Monoclinic MgCuF4 from first principles

MgCuF4 was derived from MgAgF4 (P21/c) by replacing Ag by Cu.

The geometry is from r2SCAN (our DFT code, 500 eV cutoff) under symmetry constraints. Single-point runs followed with PBEsol+SOC (VASP). Values from the hybrid HSE06 (our DFT code) and PBEsol (our DFT code) follow a separate relaxation.

Computing times, on virtual CPUs of a shared AMD EPYC server
Method | k-points | One run
r2SCAN (our DFT code) | 6×6×6 | 2.3 min on 1 CPU
PBEsol (our DFT code) | 6×6×6 | 81 s on 1 CPU
PBEsol+SOC (VASP) | 6×6×6 | not given
r2SCAN (our DFT code, second run) | 6×6×6 | 50 s on 2 CPUs
HSE06 (our DFT code) | 6×6×6 | 70 s on 8 CPUs
PBEsol+DMFT (w2dynamics) | 8×8×6 | not given
One run is the wall time to compute the 12-atom cell from scratch, at fixed geometry with those k-points, plus any analysis of its bands, orbitals and charges, which differs between methods. DMFT's k-points and times are for primitive cells, which can have fewer atoms, and one run covers its bands and all the iterations of its loop.

Bulk MgCuF4 was computed with parallel spins. At its relaxed geometry under PBEsol, the lower of two antiparallel starts ends within 15 meV per magnetic atom, so the true order is left open.

The crystal is monoclinic, P21/c (No. 14), with a = 5.438 Å, b = 4.607 Å, c = 5.681 Å, β = 110.7°. Its sites are F 4e (0.162, 0.205, 0.382), 4e (0.652, 0.305, 0.337); Mg 2d (1/2, 0, 1/2); Cu 2a (0, 0, 0). Mg has 6 F at 1.96 to 2.01 Å; Cu has 6 F at 1.87 to 2.24 Å.

At 0 K, r2SCAN finds no imaginary vibration at the zone centre.

Property | r2SCAN | HSE06 | PBEsol | PBEsol+SOC
Band gap (eV) | 1.34 | 4.71 | 0.41 | 0.43
Formation energy (eV/atom) | −2.824 | −2.768 | −2.489 | n/a
Spin moment per atom (μB) | 0.17 | 0.17 | 0.17 | 0.17
Volume per atom (Å³) | 11.10 | 11.29 | 11.18 | n/a
Bulk modulus (GPa) | n/a | n/a | 93 | n/a
Harmonic-mean hole mass (m_e) | n/a | 3.95 | n/a | n/a
Shear modulus (GPa) | n/a | n/a | 39 | n/a
Debye temperature from elasticity (K) | n/a | n/a | 463 | n/a
Highest TO phonon at Γ (cm⁻¹) | 554 | 544 | 528 | n/a

In r2SCAN the valence edge is mainly Cu d; the conduction edge is mainly Cu d. In GPAW, PBEsol gives a band gap of 0.29 eV (while in our DFT code it gives 0.41 eV). Dynamical mean-field theory (PBEsol+DMFT in w2dynamics; U = 9.4 eV and J = 0.98 eV on Cu d; a static U of 12 eV on F p) describes the paramagnet at 600 K. Such results depend on U and J, and a gap is typically 0.6 eV off. The paramagnet is an insulator, whose states are 74% Cu d just below the gap and 96% just above. It has a gap of about 6.1 eV and unscreened d moments of up to 1.0 μB.